Relaxed structures: Rb2ThPbS4

In Rb2ThPbS4, a fraction x of the Rb atoms was replaced by Cs. Every composition used one cell of 8 atoms with 2 of these sites, and the atoms and the lattice relaxed.

Rb2ThPbS4 (P2/m), relaxed in r2SCAN+SOC (our DFT code):
{"group": "P2/m", "cell": {"a": 7.443, "b": 4.27, "c": 8.003, "beta": 107.61}, "sites": [["Pb", "1f", 0, 0.5, 0.5], ["Rb", "1a", 0, 0, 0], ["Rb", "1e", 0.5, 0.5, 0], ["S", "2m", 0.2566, 0, 0.7012], ["S", "2n", 0.2841, 0.5, 0.3022], ["Th", "1g", 0.5, 0, 0.5]]}

Rb2ThPbS4 (P2/m), relaxed in MS0 (VASP):
{"group": "P2/m", "cell": {"a": 7.439, "b": 4.272, "c": 8.016, "beta": 107.59}, "sites": [["Pb", "1f", 0, 0.5, 0.5], ["Rb", "1a", 0, 0, 0], ["Rb", "1e", 0.5, 0.5, 0], ["S", "2m", 0.257, 0, 0.7001], ["S", "2n", 0.2849, 0.5, 0.3035], ["Th", "1g", 0.5, 0, 0.5]]}

CsRbThPbS4 (P2/m), relaxed in PBEsol (our DFT code):
{"group": "P2/m", "cell": {"a": 7.416, "b": 4.232, "c": 8.033, "beta": 107.02}, "sites": [["Cs", "1a", 0, 0, 0], ["Pb", "1f", 0, 0.5, 0.5], ["Rb", "1e", 0.5, 0.5, 0], ["S", "2m", 0.2561, 0, 0.6989], ["S", "2n", 0.2888, 0.5, 0.3081], ["Th", "1g", 0.5, 0, 0.5]]}

CsRbThPbS4 (P2/m), relaxed in r2SCAN+SOC (our DFT code):
{"group": "P2/m", "cell": {"a": 7.5, "b": 4.274, "c": 8.16, "beta": 106.87}, "sites": [["Cs", "1a", 0, 0, 0], ["Pb", "1f", 0, 0.5, 0.5], ["Rb", "1e", 0.5, 0.5, 0], ["S", "2m", 0.2565, 0, 0.6979], ["S", "2n", 0.2898, 0.5, 0.3088], ["Th", "1g", 0.5, 0, 0.5]]}

CsRbThPbS4 (P2/m), relaxed in MS0 (VASP):
{"group": "P2/m", "cell": {"a": 7.495, "b": 4.279, "c": 8.17, "beta": 106.88}, "sites": [["Cs", "1a", 0, 0, 0], ["Pb", "1f", 0, 0.5, 0.5], ["Rb", "1e", 0.5, 0.5, 0], ["S", "2m", 0.2569, 0, 0.6968], ["S", "2n", 0.2905, 0.5, 0.31], ["Th", "1g", 0.5, 0, 0.5]]}

Cs2ThPbS4 (P2/m), relaxed in PBEsol (our DFT code):
{"group": "P2/m", "cell": {"a": 7.396, "b": 4.249, "c": 8.259, "beta": 107.06}, "sites": [["Cs", "1a", 0, 0, 0], ["Cs", "1e", 0.5, 0.5, 0], ["Pb", "1f", 0, 0.5, 0.5], ["S", "2m", 0.2536, 0, 0.6915], ["S", "2n", 0.2877, 0.5, 0.3125], ["Th", "1g", 0.5, 0, 0.5]]}

Cs2ThPbS4 (P2/m), relaxed in r2SCAN+SOC (our DFT code):
{"group": "P2/m", "cell": {"a": 7.48, "b": 4.292, "c": 8.407, "beta": 106.9}, "sites": [["Cs", "1a", 0, 0, 0], ["Cs", "1e", 0.5, 0.5, 0], ["Pb", "1f", 0, 0.5, 0.5], ["S", "2m", 0.2536, 0, 0.6896], ["S", "2n", 0.2884, 0.5, 0.3135], ["Th", "1g", 0.5, 0, 0.5]]}

Cs2ThPbS4 (P2/m), relaxed in MS0 (VASP):
{"group": "P2/m", "cell": {"a": 7.484, "b": 4.299, "c": 8.408, "beta": 106.93}, "sites": [["Cs", "1a", 0, 0, 0], ["Cs", "1e", 0.5, 0.5, 0], ["Pb", "1f", 0, 0.5, 0.5], ["S", "2m", 0.2541, 0, 0.6886], ["S", "2n", 0.2892, 0.5, 0.3147], ["Th", "1g", 0.5, 0, 0.5]]}
